Relaxed structures: Ba3NiO4

In Ba3NiO4, one O atom in 16 (next to 1 Ni) was replaced by H or As. All runs used one cell of 32 atoms, in which the atoms and the lattice relaxed.

Ba3NiO4 (R-3c), spin-polarized, relaxed in HSE06:
{"group": "R-3c", "cell": {"a": 7.835, "c": 16.643}, "sites": [["Ba", "18e", 0, 0.4163, 0.25], ["Ni", "6a", 0, 0, 0.25], ["O", "6b", 0, 0, 0], ["O", "18e", 0, 0.2328, 0.75]]}

H substituting for O (next to 1 Ni) in Ba3NiO4 (R-3c), 1 in 16, spin-polarized, relaxed in HSE06:
32
Lattice="-7.7947 0 0 -3.8974 -6.8209 -0.0326 0 4.6007 11.1236" pbc="T T T"
O -8.71 -6.132 1.336
O -8.707 -2.975 1.328
Ba -2.306 -0.586 1.323
Ni -7.788 -4.555 1.448
O -5.963 -4.554 1.391
Ba -3.263 -4.577 1.392
Ba -6.202 -1.704 1.402
O -3.857 -2.167 2.802
Ba -9.307 -2.878 4.105
Ba -5.41 -3.903 4.189
O -6.907 -1.635 4.159
Ni -7.881 0.02 4.163
Ba -4.705 0.02 4.163
H -1.695 0.02 4.163
O -6.907 1.675 4.167
O -3.857 2.207 5.525
Ni -3.89 -2.226 6.845
O -9.861 -2.226 6.902
Ba -7.16 -2.204 6.902
Ba -6.202 1.744 6.925
O -4.809 -3.806 6.966
O -4.813 -0.649 6.957
Ba -2.306 0.626 7.003
O -7.786 0.043 8.339
Ba -9.417 -1.665 9.715
Ba -5.519 -0.515 9.702
O -2.999 0.736 9.679
Ba -8.432 2.32 9.725
O -5.723 2.32 9.725
Ni -3.905 2.32 9.725
O -2.999 3.905 9.771
O -11.684 -2.223 11.078

H substituting for O (next to 1 Ni) in Ba3NiO4 (R-3c), 1 in 16, spin-polarized, relaxed in PBEsol:
32
Lattice="-7.7021 0 0 -3.851 -6.7311 -0.0197 0 4.5196 11.0119" pbc="T T T"
O -8.61 -2.922 1.329
Ba -2.271 -0.557 1.331
O -8.622 -6.056 1.358
Ni -7.704 -4.493 1.363
O -5.897 -4.494 1.406
Ba -3.217 -4.5 1.386
Ba -6.13 -1.692 1.394
O -3.813 -2.144 2.775
Ba -9.199 -2.852 4.065
O -6.85 -1.612 4.122
Ni -7.761 0.012 4.125
Ba -4.624 0.012 4.125
H -1.628 0.012 4.125
O -6.85 1.636 4.127
Ba -5.348 -3.855 4.164
O -3.813 2.168 5.474
O -9.748 -2.213 6.823
Ba -7.068 -2.206 6.844
O -4.759 -3.785 6.9
Ni -3.853 -2.214 6.867
O -4.771 -0.651 6.871
Ba -2.271 0.581 6.918
Ba -6.13 1.716 6.855
O -7.696 0.022 8.253
Ba -9.301 -1.67 9.629
Ba -5.45 -0.517 9.613
O -2.956 0.699 9.594
Ba -8.346 2.272 9.63
O -5.66 2.272 9.63
Ni -3.854 2.272 9.63
O -2.956 3.845 9.667
O -11.547 -2.21 10.988

H substituting for O (next to 1 Ni) in Ba3NiO4 (R-3c), 1 in 16, spin-polarized, relaxed in r2SCAN:
32
Lattice="-7.791 0 0 -3.8955 -6.8085 -0.0241 0 4.5784 11.1427" pbc="T T T"
O -8.703 -6.122 1.348
O -8.704 -2.973 1.334
Ba -2.303 -0.577 1.331
Ba -3.259 -4.558 1.395
O -5.972 -4.544 1.395
Ba -6.196 -1.71 1.402
Ni -7.79 -4.548 1.451
O -3.857 -2.173 2.803
Ba -9.306 -2.878 4.116
Ba -5.411 -3.901 4.204
O -6.917 -1.619 4.169
Ni -7.872 0.015 4.172
Ba -4.688 0.015 4.172
H -1.658 0.015 4.172
O -6.917 1.649 4.176
O -3.857 2.203 5.542
O -9.867 -2.235 6.926
Ba -7.154 -2.221 6.926
Ni -3.895 -2.231 6.87
Ba -6.196 1.739 6.943
O -4.808 -3.806 6.986
O -4.808 -0.657 6.972
Ba -2.303 0.607 7.014
O -7.786 0.032 8.362
Ba -9.412 -1.678 9.738
Ba -5.517 -0.522 9.725
O -2.998 0.726 9.715
Ba -8.437 2.304 9.744
O -5.711 2.304 9.744
Ni -3.9 2.304 9.744
O -2.998 3.882 9.772
O -11.681 -2.233 11.102

H substituting for O (next to 1 Ni) in Ba3NiO4 (R-3c), 1 in 16, spin-polarized, relaxed in r2SCAN+rVV10:
32
Lattice="-7.7649 0 0 -3.8824 -6.7847 -0.0224 0 4.5599 11.0497" pbc="T T T"
O -8.674 -6.103 1.338
O -8.68 -2.96 1.321
Ba -2.29 -0.574 1.327
Ni -7.761 -4.53 1.449
O -5.947 -4.524 1.38
Ba -3.244 -4.534 1.381
Ba -6.174 -1.699 1.389
O -3.842 -2.168 2.78
Ba -9.28 -2.867 4.089
O -6.893 -1.615 4.132
Ni -7.853 0.014 4.138
Ba -4.671 0.014 4.138
H -1.669 0.014 4.138
O -6.893 1.642 4.144
Ba -5.397 -3.89 4.165
O -3.842 2.196 5.496
Ni -3.879 -2.227 6.804
O -4.798 -3.797 6.933
O -9.829 -2.233 6.874
Ba -7.126 -2.223 6.873
O -4.792 -0.654 6.916
Ba -2.29 0.602 6.949
Ba -6.174 1.727 6.887
O -7.759 0.03 8.295
Ba -5.498 -0.524 9.648
O -2.985 0.718 9.636
Ba -9.381 -1.673 9.655
Ba -8.407 2.294 9.663
O -5.695 2.294 9.663
Ni -3.886 2.294 9.663
O -2.985 3.869 9.69
O -11.642 -2.227 11.008

As substituting for O (next to 1 Ni) in Ba3NiO4 (R-3c), 1 in 16, spin-polarized, relaxed in HSE06:
32
Lattice="-7.9699 0 0 -3.9849 -6.8339 -0.0478 0 4.6335 11.3829" pbc="T T T"
O -6.194 -4.56 1.074
Ba -2.48 -0.741 1.165
O -8.91 -3.044 1.327
O -8.951 -6.212 1.4
Ba -3.478 -4.697 1.369
Ni -7.993 -4.646 1.37
Ba -6.344 -1.792 1.363
O -3.996 -2.287 2.792
Ba -9.368 -3.06 3.988
O -6.951 -1.639 4.192
Ni -7.481 0.029 4.257
Ba -4.583 0.029 4.257
As -1.635 0.029 4.257
O -6.951 1.697 4.321
Ba -5.383 -3.716 4.478
O -7.981 -4.489 5.674
O -4.925 -3.731 7.138
Ba -7.462 -2.079 7.097
Ni -4.008 -2.13 7.095
O -4.966 -0.564 7.066
Ba -6.344 1.851 7.15
Ba -2.48 0.8 7.348
O -10.179 -2.215 7.392
O -8.01 0.124 8.556
Ba -5.708 -0.501 9.894
Ba -8.609 2.346 9.948
O -5.864 2.346 9.948
Ni -4.045 2.346 9.948
O -3.14 3.93 9.854
Ba -9.693 -1.642 9.955
O -3.14 0.762 10.042
O -0.04 4.568 11.34

As substituting for O (next to 1 Ni) in Ba3NiO4 (R-3c), 1 in 16, spin-polarized, relaxed in PBEsol:
32
Lattice="-7.8687 0 0 -3.9344 -6.7392 -0.0401 0 4.5573 11.2503" pbc="T T T"
O -6.12 -4.5 1.155
Ba -2.469 -0.701 1.151
Ni -7.917 -4.567 1.291
O -8.81 -2.979 1.3
O -8.854 -6.118 1.388
Ba -3.409 -4.623 1.393
Ba -6.279 -1.759 1.38
O -3.922 -2.22 2.758
Ba -9.22 -3.017 3.945
O -6.852 -1.673 4.163
Ni -7.346 0.024 4.209
Ba -4.52 0.024 4.209
As -1.592 0.024 4.209
O -6.852 1.721 4.254
Ba -5.285 -3.674 4.433
O -3.922 2.269 5.66
Ba -7.344 -2.068 6.985
O -4.92 -0.572 6.99
Ba -6.279 1.808 7.038
O -4.876 -3.712 7.077
Ni -3.982 -2.124 7.087
O -10.055 -2.191 7.223
Ba -2.469 0.75 7.267
O -7.914 0.1 8.452
O -3.102 3.877 9.721
Ba -9.562 -1.638 9.842
Ba -5.628 -0.496 9.786
Ba -8.529 2.303 9.834
O -5.806 2.303 9.834
Ni -3.997 2.303 9.834
O -3.102 0.729 9.947
O -0.046 4.505 11.216

As substituting for O (next to 1 Ni) in Ba3NiO4 (R-3c), 1 in 16, spin-polarized, relaxed in r2SCAN:
32
Lattice="-7.9614 0 0 -3.9807 -6.8277 -0.0458 0 4.626 11.382" pbc="T T T"
O -6.194 -4.549 1.126
Ba -2.493 -0.722 1.161
O -8.915 -3.044 1.315
O -8.942 -6.196 1.375
Ba -3.449 -4.675 1.384
Ni -7.99 -4.634 1.385
Ba -6.349 -1.782 1.375
O -3.982 -2.264 2.787
Ba -9.35 -3.052 4.007
O -6.936 -1.658 4.207
Ni -7.461 0.028 4.257
Ba -4.583 0.028 4.257
As -1.612 0.028 4.257
O -6.936 1.714 4.307
Ba -5.369 -3.72 4.461
O -3.982 2.32 5.727
Ba -7.429 -2.097 7.084
Ni -4.01 -2.139 7.083
O -4.961 -0.576 7.092
Ba -6.349 1.838 7.139
O -4.934 -3.728 7.152
O -10.175 -2.223 7.341
Ba -2.493 0.778 7.353
O -8.007 0.112 8.563
O -3.141 3.918 9.842
Ba -5.692 -0.501 9.896
Ba -8.619 2.341 9.948
O -5.857 2.341 9.948
Ni -4.045 2.341 9.948
Ba -9.673 -1.645 9.954
O -3.141 0.764 10.054
O -0.045 4.57 11.332

As substituting for O (next to 1 Ni) in Ba3NiO4 (R-3c), 1 in 16, spin-polarized, relaxed in r2SCAN+rVV10:
32
Lattice="-7.923 0 0 -3.9615 -6.8042 -0.0434 0 4.6067 11.2739" pbc="T T T"
Ba -2.48 -0.718 1.147
O -6.152 -4.522 1.152
O -8.875 -3.029 1.304
O -8.898 -6.174 1.362
Ba -3.426 -4.652 1.382
Ni -7.949 -4.613 1.38
Ba -6.323 -1.767 1.366
O -3.951 -2.245 2.767
Ba -9.317 -3.034 3.987
O -6.906 -1.663 4.169
Ni -7.418 0.026 4.217
Ba -4.561 0.026 4.217
As -1.602 0.026 4.217
O -6.906 1.716 4.264
Ba -5.356 -3.717 4.403
O -3.951 2.298 5.667
Ba -7.388 -2.099 7.009
Ni -3.988 -2.138 7.01
O -4.937 -0.577 7.029
O -4.914 -3.722 7.087
Ba -6.323 1.82 7.068
O -10.114 -2.229 7.238
Ba -2.48 0.771 7.287
O -7.971 0.105 8.485
O -3.125 3.903 9.738
Ba -5.665 -0.504 9.807
Ba -9.627 -1.64 9.857
Ba -8.583 2.33 9.854
O -5.839 2.33 9.854
Ni -4.03 2.33 9.854
O -3.125 0.757 9.97
O -0.048 4.555 11.222
